Relaxed structures: Nb2CN

Biaxial strain was applied to Nb2CN in the (100) plane. Positive strain is tensile. Indices refer to the conventional cell of the ordered crystal (Pm). On the cubic axes of the simpler crystal in which C and N aren't told apart, (100) is of the type {110}. The atoms and the rest of the lattice relaxed, so that the only stress is the imposed one.

Nb2CN (Pm), relaxed in r2SCAN+D3(BJ):
{"group": "Pm", "cell": {"a": 6.27, "b": 3.135, "c": 8.898, "beta": 90.23}, "sites": [["C", "1a", 0.002, 0, 0.4986], ["C", "1a", 0.4985, 0, 0.0018], ["C", "1a", 0.9983, 0, 0.999], ["C", "1b", 0.2516, 0.5, 0.2506], ["N", "1a", 0.5027, 0, 0.5019], ["N", "1b", 0.2529, 0.5, 0.7478], ["N", "1b", 0.7462, 0.5, 0.7478], ["N", "1b", 0.7474, 0.5, 0.2527], ["Nb", "1a", 0.0114, 0, 0.2533], ["Nb", "1a", 0.4897, 0, 0.2386], ["Nb", "1a", 0.5052, 0, 0.7642], ["Nb", "1a", 0.9925, 0, 0.7452], ["Nb", "1b", 0.2368, 0.5, 0.4956], ["Nb", "1b", 0.2487, 0.5, 0.0036], ["Nb", "1b", 0.749, 0.5, 0.9966], ["Nb", "1b", 0.7672, 0.5, 0.5027]]}

Nb2CN (Pm), -1% biaxial strain in the (100) plane, relaxed in r2SCAN (doubtful: the k-mesh, or the interpolation on it, may be too coarse):
{"group": "Pm", "cell": {"a": 6.341, "b": 3.115, "c": 8.844, "beta": 90.23}, "sites": [["C", "1a", 0.0017, 0, 0.4986], ["C", "1a", 0.4987, 0, 0.0018], ["C", "1a", 0.9984, 0, 0.9991], ["C", "1b", 0.2514, 0.5, 0.2506], ["N", "1a", 0.5027, 0, 0.5019], ["N", "1b", 0.2526, 0.5, 0.748], ["N", "1b", 0.7466, 0.5, 0.7479], ["N", "1b", 0.7474, 0.5, 0.2525], ["Nb", "1a", 0.0126, 0, 0.2522], ["Nb", "1a", 0.4884, 0, 0.2402], ["Nb", "1a", 0.5047, 0, 0.7626], ["Nb", "1a", 0.993, 0, 0.7462], ["Nb", "1b", 0.2358, 0.5, 0.4963], ["Nb", "1b", 0.2497, 0.5, 0.0029], ["Nb", "1b", 0.7485, 0.5, 0.9969], ["Nb", "1b", 0.7678, 0.5, 0.5023]]}

Nb2CN (Pm), -1% biaxial strain in the (100) plane, relaxed in PBEsol:
{"group": "Pm", "cell": {"a": 6.3, "b": 3.091, "c": 8.764, "beta": 90.17}, "sites": [["C", "1a", 0.0008, 0, 0.4989], ["C", "1a", 0.4994, 0, 0.0009], ["C", "1a", 0.999, 0, 0.9995], ["C", "1b", 0.2504, 0.5, 0.2497], ["N", "1a", 0.5015, 0, 0.5008], ["N", "1b", 0.2508, 0.5, 0.7487], ["N", "1b", 0.7485, 0.5, 0.2517], ["N", "1b", 0.7493, 0.5, 0.7501], ["Nb", "1a", 0.0104, 0, 0.2509], ["Nb", "1a", 0.4897, 0, 0.2443], ["Nb", "1a", 0.5034, 0, 0.7569], ["Nb", "1a", 0.996, 0, 0.7479], ["Nb", "1b", 0.239, 0.5, 0.4972], ["Nb", "1b", 0.2506, 0.5, 0.0016], ["Nb", "1b", 0.7485, 0.5, 0.9982], ["Nb", "1b", 0.7627, 0.5, 0.5025]]}

Nb2CN (Pm), -2% biaxial strain in the (100) plane, relaxed in r2SCAN (doubtful: the k-mesh, or the interpolation on it, may be too coarse):
{"group": "Pm", "cell": {"a": 6.391, "b": 3.084, "c": 8.755, "beta": 90.22}, "sites": [["C", "1a", 0.0012, 0, 0.4986], ["C", "1a", 0.499, 0, 0.0017], ["C", "1a", 0.9986, 0, 0.9991], ["C", "1b", 0.2512, 0.5, 0.2504], ["N", "1a", 0.5026, 0, 0.5017], ["N", "1b", 0.252, 0.5, 0.7482], ["N", "1b", 0.7475, 0.5, 0.7485], ["N", "1b", 0.7476, 0.5, 0.2523], ["Nb", "1a", 0.0132, 0, 0.2511], ["Nb", "1a", 0.4875, 0, 0.2424], ["Nb", "1a", 0.5038, 0, 0.7601], ["Nb", "1a", 0.9943, 0, 0.7473], ["Nb", "1b", 0.235, 0.5, 0.4973], ["Nb", "1b", 0.2513, 0.5, 0.0018], ["Nb", "1b", 0.7477, 0.5, 0.9977], ["Nb", "1b", 0.7675, 0.5, 0.5019]]}

Nb2CN (Pm), -2% biaxial strain in the (100) plane, relaxed in PBEsol:
{"group": "Pm", "cell": {"a": 6.349, "b": 3.06, "c": 8.676, "beta": 90.15}, "sites": [["C", "1a", 0.0005, 0, 0.499], ["C", "1a", 0.4995, 0, 0.0008], ["C", "1a", 0.9992, 0, 0.9996], ["C", "1b", 0.2502, 0.5, 0.2497], ["N", "1a", 0.5013, 0, 0.5006], ["N", "1b", 0.2507, 0.5, 0.7489], ["N", "1b", 0.7487, 0.5, 0.2515], ["N", "1b", 0.7496, 0.5, 0.7503], ["Nb", "1a", 0.0111, 0, 0.2504], ["Nb", "1a", 0.489, 0, 0.2458], ["Nb", "1a", 0.5028, 0, 0.7552], ["Nb", "1a", 0.9969, 0, 0.7486], ["Nb", "1b", 0.2385, 0.5, 0.4982], ["Nb", "1b", 0.2514, 0.5, 0.0006], ["Nb", "1b", 0.7481, 0.5, 0.9988], ["Nb", "1b", 0.7627, 0.5, 0.502]]}

Nb2CN (Pm), -3% biaxial strain in the (100) plane, relaxed in r2SCAN (doubtful: the k-mesh, or the interpolation on it, may be too coarse):
{"group": "Pm", "cell": {"a": 6.447, "b": 3.052, "c": 8.666, "beta": 90.17}, "sites": [["C", "1a", 0.0005, 0, 0.4987], ["C", "1a", 0.4994, 0, 0.0015], ["C", "1a", 0.9989, 0, 0.9992], ["C", "1b", 0.2509, 0.5, 0.2502], ["N", "1a", 0.5023, 0, 0.5015], ["N", "1b", 0.252, 0.5, 0.7484], ["N", "1b", 0.7477, 0.5, 0.252], ["N", "1b", 0.748, 0.5, 0.7489], ["Nb", "1a", 0.0139, 0, 0.2503], ["Nb", "1a", 0.4868, 0, 0.2444], ["Nb", "1a", 0.503, 0, 0.7578], ["Nb", "1a", 0.9959, 0, 0.7483], ["Nb", "1b", 0.234, 0.5, 0.4982], ["Nb", "1b", 0.2526, 0.5, 0.0008], ["Nb", "1b", 0.7471, 0.5, 0.9984], ["Nb", "1b", 0.7671, 0.5, 0.5013]]}

Nb2CN (Pm), -3% biaxial strain in the (100) plane, relaxed in PBEsol:
{"group": "Pm", "cell": {"a": 6.401, "b": 3.029, "c": 8.587, "beta": 90.11}, "sites": [["C", "1a", 0.0003, 0, 0.499], ["C", "1a", 0.4997, 0, 0.0009], ["C", "1a", 0.9993, 0, 0.9996], ["C", "1b", 0.2501, 0.5, 0.2497], ["N", "1a", 0.501, 0, 0.5006], ["N", "1b", 0.2509, 0.5, 0.749], ["N", "1b", 0.7487, 0.5, 0.2513], ["N", "1b", 0.7496, 0.5, 0.7502], ["Nb", "1a", 0.0116, 0, 0.2499], ["Nb", "1a", 0.4883, 0, 0.2471], ["Nb", "1a", 0.5029, 0, 0.754], ["Nb", "1a", 0.997, 0, 0.7493], ["Nb", "1b", 0.2377, 0.5, 0.499], ["Nb", "1b", 0.2522, 0.5, 0.9998], ["Nb", "1b", 0.7476, 0.5, 0.9995], ["Nb", "1b", 0.7629, 0.5, 0.5012]]}

Nb2CN (Pm), -3% biaxial strain in the (100) plane, relaxed in r2SCAN+D3(BJ) (doubtful: the k-mesh, or the interpolation on it, may be too coarse):
{"group": "Pm", "cell": {"a": 6.421, "b": 3.042, "c": 8.631, "beta": 90.17}, "sites": [["C", "1a", 0.0005, 0, 0.4987], ["C", "1a", 0.4995, 0, 0.0014], ["C", "1a", 0.9989, 0, 0.9992], ["C", "1b", 0.2508, 0.5, 0.2501], ["N", "1a", 0.5021, 0, 0.5014], ["N", "1b", 0.2517, 0.5, 0.7485], ["N", "1b", 0.7479, 0.5, 0.2519], ["N", "1b", 0.7482, 0.5, 0.7491], ["Nb", "1a", 0.0134, 0, 0.2502], ["Nb", "1a", 0.4872, 0, 0.245], ["Nb", "1a", 0.5029, 0, 0.7571], ["Nb", "1a", 0.9961, 0, 0.7485], ["Nb", "1b", 0.2346, 0.5, 0.4983], ["Nb", "1b", 0.2526, 0.5, 0.0007], ["Nb", "1b", 0.7472, 0.5, 0.9986], ["Nb", "1b", 0.7664, 0.5, 0.5013]]}

Nb2CN (Pm), -3% biaxial strain in the (100) plane, other dimensions held, relaxed in r2SCAN (doubtful: the k-mesh, or the interpolation on it, may be too coarse):
{"group": "Pm", "cell": {"a": 6.293, "b": 3.052, "c": 8.666, "beta": 90.21}, "sites": [["C", "1a", 0.0011, 0, 0.4987], ["C", "1a", 0.4993, 0, 0.0013], ["C", "1a", 0.9988, 0, 0.9992], ["C", "1b", 0.251, 0.5, 0.2501], ["N", "1a", 0.5022, 0, 0.5014], ["N", "1b", 0.2511, 0.5, 0.7484], ["N", "1b", 0.7481, 0.5, 0.7493], ["N", "1b", 0.7482, 0.5, 0.252], ["Nb", "1a", 0.0115, 0, 0.251], ["Nb", "1a", 0.489, 0, 0.2437], ["Nb", "1a", 0.5031, 0, 0.7583], ["Nb", "1a", 0.9953, 0, 0.7475], ["Nb", "1b", 0.2373, 0.5, 0.4973], ["Nb", "1b", 0.2511, 0.5, 0.0016], ["Nb", "1b", 0.748, 0.5, 0.9981], ["Nb", "1b", 0.765, 0.5, 0.5022]]}

Nb2CN (Pm), -3% biaxial strain in the (100) plane, other dimensions held, relaxed in PBEsol:
{"group": "Pm", "cell": {"a": 6.253, "b": 3.029, "c": 8.587, "beta": 90.16}, "sites": [["C", "1a", 0.0005, 0, 0.4991], ["C", "1a", 0.4997, 0, 0.0005], ["C", "1a", 0.9993, 0, 0.9997], ["C", "1b", 0.2502, 0.5, 0.2497], ["N", "1a", 0.5011, 0, 0.5002], ["N", "1b", 0.2501, 0.5, 0.7491], ["N", "1b", 0.7491, 0.5, 0.2513], ["N", "1b", 0.7497, 0.5, 0.7505], ["Nb", "1a", 0.0094, 0, 0.2504], ["Nb", "1a", 0.4906, 0, 0.2466], ["Nb", "1a", 0.5023, 0, 0.754], ["Nb", "1a", 0.9972, 0, 0.7488], ["Nb", "1b", 0.241, 0.5, 0.4985], ["Nb", "1b", 0.251, 0.5, 0.0005], ["Nb", "1b", 0.7485, 0.5, 0.9991], ["Nb", "1b", 0.7603, 0.5, 0.502]]}
